Relaxed structures: Sn2GeSi9

In Sn2GeSi9, one Sn atom in 4 (next to 2 Ge and 2 Si) was replaced by Al, P or In. All runs used one cell of 24 atoms, in which the atoms and the lattice relaxed.

Sn2GeSi9 (started in P1), relaxed in HSE06:
{"group": "Cm", "cell": {"a": 20.704, "b": 3.977, "c": 6.924, "beta": 109.31}, "sites": [["Ge", "2a", 0.2536, 0.5, 0.7755], ["Si", "2a", 0.0396, 0.5, 0.2018], ["Si", "2a", 0.0773, 0, 0.3928], ["Si", "2a", 0.0889, 0.5, 0.9408], ["Si", "2a", 0.2103, 0.5, 0.0528], ["Si", "2a", 0.2545, 0, 0.2363], ["Si", "2a", 0.3751, 0, 0.3681], ["Si", "2a", 0.3761, 0.5, 0.8803], ["Si", "2a", 0.4078, 0.5, 0.5758], ["Si", "2a", 0.4179, 0, 0.0802], ["Sn", "2a", 0.0401, 0, 0.71], ["Sn", "2a", 0.2086, 0, 0.5356]]}

Al substituting for Sn (next to 2 Ge and 2 Si) in Sn2GeSi9 (P1), 1 in 4, relaxed in r2SCAN:
24
Lattice="0.0007 -7.7876 -0.0014 2.3628 3.8928 -6.5416 8.0804 1.9473 6.4753" pbc="T T T"
Si 3.486 1.944 -4.952
Si 3.512 -1.946 -4.944
Si 3.533 -1.949 -2.513
Si 3.515 1.946 -2.515
Si 6.908 -0.011 -2.449
Si 6.906 3.904 -2.446
Si 5.759 1.945 -1.793
Si 5.753 -1.947 -1.739
Si 2.486 -3.891 -1.578
Si 2.492 -0.006 -1.571
Al 5.871 -1.943 0.685
Si 9.348 -0.014 0.739
Si 9.328 3.908 0.739
Si 2.309 -3.885 0.824
Si 2.307 -0.007 0.83
Sn 5.793 1.944 0.762
Si 8.183 -1.942 1.449
Si 8.257 1.942 1.491
Ge 4.526 -3.757 1.717
Ge 4.522 -0.138 1.722
Sn 8.144 -1.947 4.005
Sn 8.139 1.948 4.045
Si 6.756 -3.882 4.943
Si 6.754 -0.011 4.942

Al substituting for Sn (next to 2 Ge and 2 Si) in Sn2GeSi9 (P1), 1 in 4, relaxed in PBEsol:
24
Lattice="0.0007 -7.7587 -0.0022 2.3576 3.8776 -6.528 8.0634 1.9407 6.4628" pbc="T T T"
Si 3.508 -1.937 -4.938
Si 3.477 1.934 -4.944
Si 3.516 -1.942 -2.517
Si 3.504 1.938 -2.516
Si 6.892 -0.009 -2.44
Si 6.89 3.887 -2.435
Si 5.74 1.937 -1.783
Si 5.733 -1.94 -1.748
Si 2.483 -3.878 -1.572
Si 2.489 -0.006 -1.565
Al 5.874 -1.933 0.667
Si 9.335 -0.011 0.739
Si 9.309 3.891 0.74
Si 2.309 -3.869 0.823
Si 2.303 -0.009 0.828
Sn 5.769 1.934 0.769
Si 8.173 -1.933 1.447
Si 8.234 1.934 1.488
Ge 4.523 -3.725 1.717
Ge 4.513 -0.156 1.724
Sn 8.129 -1.939 3.999
Sn 8.124 1.941 4.039
Si 6.737 -3.867 4.936
Si 6.737 -0.012 4.936

Al substituting for Sn (next to 2 Ge and 2 Si) in Sn2GeSi9 (P1), 1 in 4, relaxed in HSE06:
24
Lattice="0.0011 -7.795 0.0011 2.3479 3.8985 -6.5264 8.0834 1.9467 6.4777" pbc="T T T"
Si 3.497 -1.946 -4.927
Si 3.468 1.947 -4.936
Si 3.52 -1.948 -2.504
Si 3.503 1.949 -2.506
Si 6.906 -0.008 -2.425
Si 6.903 3.905 -2.422
Si 5.749 1.947 -1.787
Si 5.745 -1.947 -1.742
Si 2.476 -3.892 -1.573
Si 2.48 -0.004 -1.567
Al 5.89 -1.946 0.679
Si 2.3 -3.888 0.825
Si 2.297 -0.009 0.829
Si 9.337 -0.014 0.757
Sn 5.794 1.943 0.766
Si 9.314 3.909 0.757
Si 8.187 -1.944 1.471
Si 8.252 1.943 1.51
Ge 4.518 -3.754 1.726
Ge 4.511 -0.147 1.73
Sn 8.133 -1.95 4.023
Sn 8.126 1.946 4.062
Si 6.771 -3.887 4.948
Si 6.767 -0.014 4.948

P substituting for Sn (next to 2 Ge and 2 Si) in Sn2GeSi9 (P1), 1 in 4, relaxed in r2SCAN:
24
Lattice="-0.0046 -7.872 -0.0219 2.3363 3.9194 -6.4958 7.922 1.9905 6.4244" pbc="T T T"
Si 3.511 -2.002 -4.889
Si 3.411 1.984 -4.917
Si 3.492 -1.974 -2.464
Si 3.443 1.964 -2.51
Si 6.814 0.009 -2.431
Si 6.809 3.921 -2.417
Si 5.671 1.962 -1.82
Si 5.723 -1.979 -1.701
Si 2.431 -3.939 -1.614
Si 2.467 -0.007 -1.56
P 5.696 -1.956 0.658
Si 9.143 -0.012 0.732
Sn 5.71 1.972 0.706
Si 9.093 3.965 0.723
Si 2.211 -3.899 0.779
Si 2.284 -0.022 0.819
Si 7.915 -1.954 1.382
Si 8.127 1.97 1.492
Ge 4.473 -3.837 1.651
Ge 4.516 -0.091 1.692
Sn 7.922 -1.944 3.947
Sn 7.967 1.984 4.032
Si 6.665 -3.911 4.899
Si 6.65 0.012 4.9

P substituting for Sn (next to 2 Ge and 2 Si) in Sn2GeSi9 (P1), 1 in 4, relaxed in PBEsol:
24
Lattice="-0.0035 -7.858 -0.0157 2.3237 3.9172 -6.4784 7.9001 1.9809 6.4096" pbc="T T T"
Si 3.5 -1.997 -4.868
Si 3.393 1.984 -4.904
Si 3.477 -1.968 -2.453
Si 3.422 1.958 -2.507
Si 6.792 0.011 -2.414
Si 6.785 3.915 -2.407
Si 5.647 1.961 -1.822
Si 5.7 -1.971 -1.689
Si 2.426 -3.932 -1.604
Si 2.46 -0.006 -1.553
P 5.671 -1.959 0.665
Si 9.12 -0.017 0.742
Sn 5.698 1.969 0.698
Si 9.061 3.959 0.727
Si 2.197 -3.894 0.781
Si 2.276 -0.025 0.818
Si 7.885 -1.951 1.38
Si 8.108 1.964 1.493
Ge 4.457 -3.833 1.654
Ge 4.507 -0.091 1.683
Sn 7.903 -1.946 3.939
Sn 7.943 1.976 4.028
Si 6.649 -3.906 4.898
Si 6.633 0.006 4.892

P substituting for Sn (next to 2 Ge and 2 Si) in Sn2GeSi9 (P1), 1 in 4, relaxed in HSE06:
24
Lattice="-0.0114 -7.871 -0.0054 2.3217 3.9345 -6.4879 7.9253 1.9836 6.4268" pbc="T T T"
Si 3.492 -1.989 -4.867
Si 3.392 1.998 -4.904
Si 3.432 1.972 -2.502
Si 3.475 -1.964 -2.447
Si 6.8 0.018 -2.407
Si 6.803 3.93 -2.407
Si 5.661 1.975 -1.817
Si 5.704 -1.96 -1.679
Si 2.42 -3.93 -1.597
Si 2.457 0.003 -1.557
P 5.68 -1.958 0.686
Sn 5.715 1.975 0.704
Si 9.082 3.973 0.735
Si 2.201 -3.902 0.792
Si 2.276 -0.028 0.817
Si 9.134 -0.01 0.755
Si 7.9 -1.945 1.406
Si 8.124 1.977 1.501
Ge 4.466 -3.842 1.671
Ge 4.514 -0.081 1.686
Sn 7.919 -1.955 3.966
Sn 7.965 1.978 4.035
Si 6.663 -3.918 4.918
Si 6.657 0.007 4.906

In substituting for Sn (next to 2 Ge and 2 Si) in Sn2GeSi9 (P1), 1 in 4, relaxed in r2SCAN:
24
Lattice="0.0015 -7.8609 0.009 2.353 3.9375 -6.5529 8.1226 1.9561 6.5056" pbc="T T T"
Si 3.483 -1.948 -4.959
Si 3.493 1.959 -4.956
Si 3.516 -1.964 -2.522
Si 3.516 1.966 -2.512
Si 6.934 -0.007 -2.427
Si 6.931 3.935 -2.427
Si 5.759 -1.961 -1.822
Si 5.77 1.964 -1.798
Si 2.495 -3.927 -1.564
Si 2.488 -0.002 -1.575
In 5.921 -1.965 0.716
Si 2.31 -3.935 0.838
Si 2.282 0.002 0.831
Si 9.372 -0.004 0.76
Sn 5.829 1.962 0.769
Si 9.374 3.926 0.762
Si 8.322 -1.968 1.526
Si 8.292 1.96 1.522
Ge 4.484 -0.051 1.746
Ge 4.505 -3.875 1.754
Sn 8.174 -1.973 4.081
Sn 8.16 1.959 4.084
Si 6.804 -3.932 4.966
Si 6.805 -0.012 4.964

In substituting for Sn (next to 2 Ge and 2 Si) in Sn2GeSi9 (P1), 1 in 4, relaxed in PBEsol:
24
Lattice="0.0005 -7.8295 0.0033 2.3497 3.9174 -6.5376 8.0987 1.9541 6.4907" pbc="T T T"
Si 3.478 -1.942 -4.954
Si 3.486 1.947 -4.948
Si 3.5 -1.958 -2.528
Si 3.503 1.956 -2.514
Si 6.914 -0.007 -2.421
Si 6.912 3.919 -2.42
Si 5.738 -1.956 -1.828
Si 5.751 1.955 -1.793
Si 2.492 -3.913 -1.562
Si 2.486 -0.003 -1.57
In 5.916 -1.951 0.694
Si 2.307 -3.916 0.832
Si 2.275 0.003 0.828
Si 9.349 0 0.757
Sn 5.806 1.954 0.769
Si 9.348 3.911 0.761
Si 8.303 -1.957 1.523
Si 8.266 1.953 1.519
Ge 4.501 -3.842 1.747
Ge 4.476 -0.068 1.743
Sn 8.153 -1.961 4.072
Sn 8.14 1.955 4.076
Si 6.778 -3.912 4.955
Si 6.78 -0.007 4.956

In substituting for Sn (next to 2 Ge and 2 Si) in Sn2GeSi9 (P1), 1 in 4, relaxed in HSE06:
24
Lattice="-0.0003 -7.84 0.0021 2.3524 3.9219 -6.5501 8.1269 1.9585 6.5113" pbc="T T T"
Si 3.481 -1.948 -4.959
Si 3.49 1.951 -4.952
Si 3.515 -1.959 -2.528
Si 3.515 1.96 -2.512
Si 6.941 -0.005 -2.42
Si 6.939 3.925 -2.42
Si 5.759 -1.958 -1.829
Si 5.771 1.959 -1.798
Si 2.492 -3.916 -1.569
Si 2.485 -0.003 -1.577
In 5.934 -1.957 0.695
Si 2.303 -3.923 0.833
Si 2.277 0.002 0.828
Si 9.374 0 0.764
Sn 5.838 1.957 0.762
Si 9.376 3.92 0.769
Si 8.325 -1.958 1.535
Si 8.295 1.959 1.531
Ge 4.497 -3.86 1.763
Ge 4.479 -0.057 1.759
Sn 8.177 -1.962 4.086
Sn 8.161 1.959 4.091
Si 6.812 -3.916 4.97
Si 6.814 -0.007 4.972
